Relaxed structures: Ca4Sb2O

One point defect at a time was put into Ca4Sb2O: O vacancy; Ca vacancy (10-fold site); Li interstitial. The perfect cell has 35 atoms. Its lattice was held, and the atoms relaxed.

Ca4Sb2O (I4/mmm), relaxed in vdW-DF (SIESTA):
{"group": "I4/mmm", "cell": {"a": 4.763, "c": 16.471}, "sites": [["Ca", "4c", 0, 0.5, 0], ["Ca", "4e", 0, 0, 0.3356], ["O", "2b", 0, 0, 0.5], ["Sb", "4e", 0, 0, 0.1399]]}

A neutral O vacancy in Ca4Sb2O (I4/mmm), 35-atom cell, relaxed in r2SCAN (VASP):
{"group": "I4/m", "cell": {"a": 10.504, "c": 16.309}, "sites": [["Ca", "4c", 0, 0.5, 0], ["Ca", "4e", 0, 0, 0.3267], ["Ca", "8h", 0.0994, 0.2003, 0], ["Ca", "8h", 0.1025, 0.2049, 0.5], ["Ca", "16i", 0.0996, 0.6995, 0.166], ["O", "8h", 0.0995, 0.7002, 0], ["Sb", "4e", 0, 0, 0.1368], ["Sb", "16i", 0.1001, 0.7003, 0.3612]]}

A neutral O vacancy in Ca4Sb2O (I4/mmm), 35-atom cell, relaxed in PBEsol (VASP):
{"group": "I4/m", "cell": {"a": 10.396, "c": 16.138}, "sites": [["Ca", "4c", 0, 0.5, 0], ["Ca", "4e", 0, 0, 0.3265], ["Ca", "8h", 0.0994, 0.2004, 0], ["Ca", "8h", 0.1024, 0.2046, 0.5], ["Ca", "16i", 0.0997, 0.6995, 0.1657], ["O", "8h", 0.0999, 0.7, 0], ["Sb", "4e", 0, 0, 0.1369], ["Sb", "16i", 0.1, 0.7005, 0.3609]]}

A neutral O vacancy in Ca4Sb2O (I4/mmm), 35-atom cell, relaxed in vdW-DF (SIESTA):
{"group": "I4/m", "cell": {"a": 10.651, "c": 16.471}, "sites": [["Ca", "4c", 0, 0.5, 0], ["Ca", "4e", 0, 0, 0.3281], ["Ca", "8h", 0.0994, 0.2004, 0], ["Ca", "8h", 0.1019, 0.2037, 0.5], ["Ca", "16i", 0.0998, 0.6995, 0.1651], ["O", "8h", 0.1001, 0.7, 0], ["Sb", "4e", 0, 0, 0.1376], ["Sb", "16i", 0.1002, 0.7, 0.3604]]}

A neutral Ca vacancy (10-fold site) in Ca4Sb2O (I4/mmm), 35-atom cell, relaxed in r2SCAN (VASP):
{"group": "I4", "cell": {"a": 10.504, "c": 16.309}, "sites": [["Ca", "2a", 0, 0, 0.8625], ["Ca", "4b", 0, 0.5, 0.2006], ["Ca", "8c", 0.0982, 0.1957, 0.6962], ["Ca", "8c", 0.0991, 0.2011, 0.1996], ["Ca", "8c", 0.1013, 0.703, 0.3647], ["Ca", "8c", 0.1031, 0.6989, 0.036], ["O", "2a", 0, 0, 0.721], ["O", "8c", 0.1028, 0.6998, 0.1994], ["Sb", "2a", 0, 0, 0.061], ["Sb", "2a", 0, 0, 0.336], ["Sb", "8c", 0.0999, 0.698, 0.8392], ["Sb", "8c", 0.1018, 0.6935, 0.5606]]}

A neutral Ca vacancy (10-fold site) in Ca4Sb2O (I4/mmm), 35-atom cell, relaxed in PBEsol (VASP):
{"group": "I4", "cell": {"a": 10.396, "c": 16.138}, "sites": [["Ca", "2a", 0, 0, 0.8624], ["Ca", "4b", 0, 0.5, 0.2004], ["Ca", "8c", 0.0983, 0.1958, 0.6961], ["Ca", "8c", 0.099, 0.201, 0.1998], ["Ca", "8c", 0.1016, 0.7027, 0.3639], ["Ca", "8c", 0.103, 0.6992, 0.036], ["O", "2a", 0, 0, 0.7211], ["O", "8c", 0.103, 0.6998, 0.2003], ["Sb", "2a", 0, 0, 0.0608], ["Sb", "2a", 0, 0, 0.3375], ["Sb", "8c", 0.0997, 0.6982, 0.8394], ["Sb", "8c", 0.102, 0.6934, 0.5601]]}

A neutral Ca vacancy (10-fold site) in Ca4Sb2O (I4/mmm), 35-atom cell, relaxed in vdW-DF (SIESTA):
{"group": "I4", "cell": {"a": 10.651, "c": 16.471}, "sites": [["Ca", "2a", 0, 0, 0.8619], ["Ca", "4b", 0, 0.5, 0.2005], ["Ca", "8c", 0.0983, 0.1957, 0.6959], ["Ca", "8c", 0.099, 0.2009, 0.1997], ["Ca", "8c", 0.1015, 0.7028, 0.3637], ["Ca", "8c", 0.1024, 0.6987, 0.0366], ["O", "2a", 0, 0, 0.7206], ["O", "8c", 0.1029, 0.6998, 0.2001], ["Sb", "2a", 0, 0, 0.0603], ["Sb", "2a", 0, 0, 0.3376], ["Sb", "8c", 0.0999, 0.698, 0.8399], ["Sb", "8c", 0.1021, 0.6938, 0.56]]}

A neutral Li interstitial in Ca4Sb2O (I4/mmm), 35-atom cell, relaxed in r2SCAN (VASP):
{"group": "I-4", "cell": {"a": 10.504, "c": 16.309}, "sites": [["Ca", "4e", 0, 0, 0.1659], ["Ca", "4f", 0, 0.5, 0.5047], ["Ca", "8g", 0.0973, 0.2016, 0.5029], ["Ca", "8g", 0.0986, 0.6996, 0.3326], ["Ca", "8g", 0.1021, 0.1987, 0.0006], ["Ca", "8g", 0.1127, 0.7175, 0.6591], ["Li", "2d", 0, 0.5, 0.75], ["O", "2a", 0, 0, 0], ["O", "8g", 0.1028, 0.7022, 0.5049], ["Sb", "4e", 0, 0, 0.3614], ["Sb", "8g", 0.095, 0.6972, 0.1371], ["Sb", "8g", 0.098, 0.6968, 0.8561]]}

A neutral Li interstitial in Ca4Sb2O (I4/mmm), 35-atom cell, relaxed in PBEsol (VASP):
{"group": "I-4", "cell": {"a": 10.396, "c": 16.138}, "sites": [["Ca", "4e", 0, 0, 0.1657], ["Ca", "4f", 0, 0.5, 0.5048], ["Ca", "8g", 0.0973, 0.2016, 0.5028], ["Ca", "8g", 0.0985, 0.6997, 0.3331], ["Ca", "8g", 0.1022, 0.1986, 0.0006], ["Ca", "8g", 0.1127, 0.7175, 0.659], ["Li", "2d", 0, 0.5, 0.75], ["O", "2a", 0, 0, 0], ["O", "8g", 0.1028, 0.7021, 0.5048], ["Sb", "4e", 0, 0, 0.361], ["Sb", "8g", 0.0948, 0.6971, 0.1375], ["Sb", "8g", 0.0981, 0.6972, 0.8559]]}

A neutral Li interstitial in Ca4Sb2O (I4/mmm), 35-atom cell, relaxed in vdW-DF (SIESTA):
{"group": "I-4", "cell": {"a": 10.651, "c": 16.471}, "sites": [["Ca", "4e", 0, 0, 0.1652], ["Ca", "4f", 0, 0.5, 0.5047], ["Ca", "8g", 0.0973, 0.2015, 0.5028], ["Ca", "8g", 0.0987, 0.6994, 0.3342], ["Ca", "8g", 0.1018, 0.1988, 0.0004], ["Ca", "8g", 0.1127, 0.7178, 0.6591], ["Li", "2d", 0, 0.5, 0.75], ["O", "2a", 0, 0, 0], ["O", "8g", 0.1027, 0.7021, 0.5034], ["Sb", "4e", 0, 0, 0.3606], ["Sb", "8g", 0.0953, 0.6975, 0.1381], ["Sb", "8g", 0.0983, 0.6975, 0.856]]}
